Relaxed structures: C24H15F6O8PS8

In C24H15F6O8PS8, every S atom was replaced by Se or Te. Each began in the structure of C24H15F6O8PS8, and the atoms and the lattice relaxed within its symmetry.

C24H15F6O8PS8 (P-1), relaxed in rVV10:
{"group": "P-1", "cell": {"a": 7.124, "b": 9.98, "c": 10.77, "alpha": 67.08, "beta": 85.3, "gamma": 79.51}, "sites": [["C", "2i", 0.0915, 0.4131, 0.2057], ["C", "2i", 0.1176, 0.2648, 0.2196], ["C", "2i", 0.1284, 0.4448, 0.3202], ["C", "2i", 0.1781, 0.1531, 0.3431], ["C", "2i", 0.1823, 0.3335, 0.4437], ["C", "2i", 0.2075, 0.1867, 0.4552], ["C", "2i", 0.274, 0.9017, 0.542], ["C", "2i", 0.3203, 0.7525, 0.621], ["C", "2i", 0.3825, 0.4702, 0.7068], ["C", "2i", 0.4131, 0.5019, 0.8151], ["C", "2i", 0.4164, 0.2554, 0.9515], ["C", "2i", 0.4934, 0.2218, 0.8296], ["F", "2i", 0.058, 0.1354, 0.8626], ["F", "2i", 0.1534, 0.8809, 0.9571], ["F", "2i", 0.1687, 0.0219, 0.0832], ["H", "1c", 0, 0.5, 0], ["H", "2i", 0.0568, 0.65, 0.2143], ["H", "2i", 0.0867, 0.2378, 0.1356], ["H", "2i", 0.1979, 0.3598, 0.531], ["H", "2i", 0.2613, 0.2609, 0.9596], ["H", "2i", 0.3529, 0.7762, 0.1846], ["H", "2i", 0.4617, 0.1158, 0.8366], ["H", "2i", 0.4858, 0.1744, 0.0439], ["O", "2i", 0.0313, 0.5286, 0.0958], ["O", "2i", 0.1037, 0.5883, 0.3062], ["O", "2i", 0.3973, 0.332, 0.7077], ["O", "2i", 0.4587, 0.3984, 0.9398], ["P", "1a", 0, 0, 0], ["S", "2i", 0.2208, 0.9645, 0.3712], ["S", "2i", 0.2584, 0.0372, 0.6083], ["S", "2i", 0.3171, 0.6181, 0.5559], ["S", "2i", 0.3783, 0.6884, 0.7911]]}

C24H15F6O8PSe8 (P-1), relaxed in r2SCAN+D3(BJ):
{"group": "P-1", "cell": {"a": 7.282, "b": 10.09, "c": 11.004, "alpha": 67.55, "beta": 86.05, "gamma": 79.56}, "sites": [["C", "2i", 0.0913, 0.4171, 0.1993], ["C", "2i", 0.1162, 0.2708, 0.2148], ["C", "2i", 0.1274, 0.4505, 0.3099], ["C", "2i", 0.1746, 0.1625, 0.3356], ["C", "2i", 0.18, 0.3427, 0.4302], ["C", "2i", 0.2043, 0.1977, 0.4433], ["C", "2i", 0.2738, 0.9, 0.5405], ["C", "2i", 0.3166, 0.7553, 0.6182], ["C", "2i", 0.3841, 0.4593, 0.7143], ["C", "2i", 0.4025, 0.2558, 0.9528], ["C", "2i", 0.4101, 0.4934, 0.8187], ["C", "2i", 0.4847, 0.2166, 0.8392], ["F", "2i", 0.0439, 0.1346, 0.8691], ["F", "2i", 0.1547, 0.8906, 0.9561], ["F", "2i", 0.1591, 0.0284, 0.0788], ["H", "1c", 0, 0.5, 0], ["H", "2i", 0.0603, 0.6495, 0.2053], ["H", "2i", 0.0865, 0.243, 0.1334], ["H", "2i", 0.1954, 0.3709, 0.514], ["H", "2i", 0.2511, 0.266, 0.9535], ["H", "2i", 0.365, 0.785, 0.1674], ["H", "2i", 0.4532, 0.1125, 0.8466], ["H", "2i", 0.4609, 0.1765, 0.046], ["O", "2i", 0.0342, 0.5285, 0.0919], ["O", "2i", 0.1034, 0.5911, 0.2949], ["O", "2i", 0.4, 0.3225, 0.7177], ["O", "2i", 0.4482, 0.3937, 0.9411], ["P", "1a", 0, 0, 0], ["Se", "2i", 0.219, 0.9636, 0.3611], ["Se", "2i", 0.2603, 0.0466, 0.6071], ["Se", "2i", 0.3198, 0.6098, 0.5512], ["Se", "2i", 0.3742, 0.6901, 0.7973]]}

C24H15F6O8PTe8 (P-1), relaxed in r2SCAN+D3(BJ):
{"group": "P-1", "cell": {"a": 7.675, "b": 10.192, "c": 11.321, "alpha": 67.34, "beta": 86.91, "gamma": 86.11}, "sites": [["C", "2i", 0.0815, 0.4378, 0.1905], ["C", "2i", 0.095, 0.4738, 0.2998], ["C", "2i", 0.1203, 0.2963, 0.2057], ["C", "2i", 0.1392, 0.372, 0.4174], ["C", "2i", 0.1701, 0.1945, 0.3238], ["C", "2i", 0.1786, 0.2313, 0.4305], ["C", "2i", 0.2783, 0.92, 0.5372], ["C", "2i", 0.3168, 0.7809, 0.6131], ["C", "2i", 0.3736, 0.2626, 0.9533], ["C", "2i", 0.3875, 0.4657, 0.7212], ["C", "2i", 0.3974, 0.5002, 0.8246], ["C", "2i", 0.4674, 0.2302, 0.8468], ["F", "2i", 0.0435, 0.8929, 0.9272], ["F", "2i", 0.0562, 0.1324, 0.8714], ["F", "2i", 0.1998, 0.9773, 0.0468], ["H", "1c", 0, 0.5, 0], ["H", "2i", 0.0268, 0.6648, 0.1996], ["H", "2i", 0.1076, 0.2675, 0.1243], ["H", "2i", 0.1373, 0.4021, 0.4994], ["H", "2i", 0.2327, 0.2633, 0.9457], ["H", "2i", 0.3917, 0.7617, 0.1514], ["H", "2i", 0.4136, 0.187, 0.0469], ["H", "2i", 0.4389, 0.1252, 0.8513], ["O", "2i", 0.0305, 0.54, 0.0841], ["O", "2i", 0.0588, 0.6093, 0.2876], ["O", "2i", 0.4047, 0.3303, 0.7257], ["O", "2i", 0.4175, 0.401, 0.9454], ["P", "1a", 0, 0, 0], ["Te", "2i", 0.2424, 0.0805, 0.6086], ["Te", "2i", 0.2429, 0.9878, 0.3406], ["Te", "2i", 0.3464, 0.6211, 0.5393], ["Te", "2i", 0.3498, 0.7094, 0.8097]]}

C24H15F6O8PSe8 (P-1), held on the lattice of C24H15F6O8PS8, relaxed in rVV10:
{"group": "P-1", "cell": {"a": 7.127, "b": 9.982, "c": 10.772, "alpha": 67.06, "beta": 85.32, "gamma": 79.51}, "sites": [["C", "2i", 0.0934, 0.4309, 0.1978], ["C", "2i", 0.1172, 0.2824, 0.2138], ["C", "2i", 0.1298, 0.4639, 0.3112], ["C", "2i", 0.176, 0.1716, 0.3374], ["C", "2i", 0.1798, 0.353, 0.4356], ["C", "2i", 0.2046, 0.2057, 0.4487], ["C", "2i", 0.2769, 0.9029, 0.5453], ["C", "2i", 0.3182, 0.7552, 0.6222], ["C", "2i", 0.3831, 0.4543, 0.7157], ["C", "2i", 0.406, 0.2409, 0.9605], ["C", "2i", 0.413, 0.4858, 0.8235], ["C", "2i", 0.4868, 0.2048, 0.8408], ["F", "2i", 0.0699, 0.1305, 0.8645], ["F", "2i", 0.1552, 0.0261, 0.0897], ["F", "2i", 0.1617, 0.8775, 0.9685], ["H", "1c", 0, 0.5, 0], ["H", "2i", 0.0596, 0.6689, 0.2046], ["H", "2i", 0.087, 0.2553, 0.1299], ["H", "2i", 0.1911, 0.3799, 0.523], ["H", "2i", 0.2505, 0.2521, 0.9637], ["H", "2i", 0.3592, 0.795, 0.1699], ["H", "2i", 0.4541, 0.0992, 0.8474], ["H", "2i", 0.4675, 0.1587, 0.0554], ["O", "2i", 0.0356, 0.5437, 0.0853], ["O", "2i", 0.1075, 0.6076, 0.2962], ["O", "2i", 0.3962, 0.3152, 0.7174], ["O", "2i", 0.4546, 0.3812, 0.9489], ["P", "1a", 0, 0, 0], ["Se", "2i", 0.2257, 0.9698, 0.3595], ["Se", "2i", 0.2561, 0.0494, 0.6189], ["Se", "2i", 0.3194, 0.6113, 0.5475], ["Se", "2i", 0.3748, 0.6852, 0.8073]]}

C24H15F6O8PSe8 (P-1), held on the lattice of C24H15F6O8PS8, relaxed in r2SCAN+D3(BJ):
{"group": "P-1", "cell": {"a": 7.101, "b": 9.989, "c": 10.81, "alpha": 66.49, "beta": 85.66, "gamma": 79.66}, "sites": [["C", "2i", 0.092, 0.4273, 0.1967], ["C", "2i", 0.116, 0.2798, 0.2124], ["C", "2i", 0.129, 0.459, 0.3096], ["C", "2i", 0.1754, 0.1681, 0.3357], ["C", "2i", 0.1812, 0.3476, 0.4331], ["C", "2i", 0.2057, 0.2011, 0.4463], ["C", "2i", 0.2752, 0.9007, 0.5425], ["C", "2i", 0.3176, 0.753, 0.6203], ["C", "2i", 0.3823, 0.4544, 0.716], ["C", "2i", 0.4065, 0.2435, 0.9601], ["C", "2i", 0.4122, 0.4862, 0.8225], ["C", "2i", 0.4871, 0.2077, 0.8421], ["F", "2i", 0.0643, 0.1286, 0.8643], ["F", "2i", 0.1552, 0.8787, 0.9681], ["F", "2i", 0.1591, 0.0254, 0.0841], ["H", "1c", 0, 0.5, 0], ["H", "2i", 0.0578, 0.6622, 0.2031], ["H", "2i", 0.0845, 0.2536, 0.1293], ["H", "2i", 0.1948, 0.3736, 0.5196], ["H", "2i", 0.2516, 0.2536, 0.9623], ["H", "2i", 0.3597, 0.791, 0.1684], ["H", "2i", 0.4561, 0.1017, 0.8505], ["H", "2i", 0.4678, 0.1616, 0.055], ["O", "2i", 0.0339, 0.5406, 0.0857], ["O", "2i", 0.1046, 0.6012, 0.2941], ["O", "2i", 0.3955, 0.3163, 0.7196], ["O", "2i", 0.4533, 0.3829, 0.9474], ["P", "1a", 0, 0, 0], ["Se", "2i", 0.2219, 0.9684, 0.3593], ["Se", "2i", 0.2602, 0.0446, 0.6138], ["Se", "2i", 0.3188, 0.6101, 0.5492], ["Se", "2i", 0.3768, 0.6841, 0.8024]]}
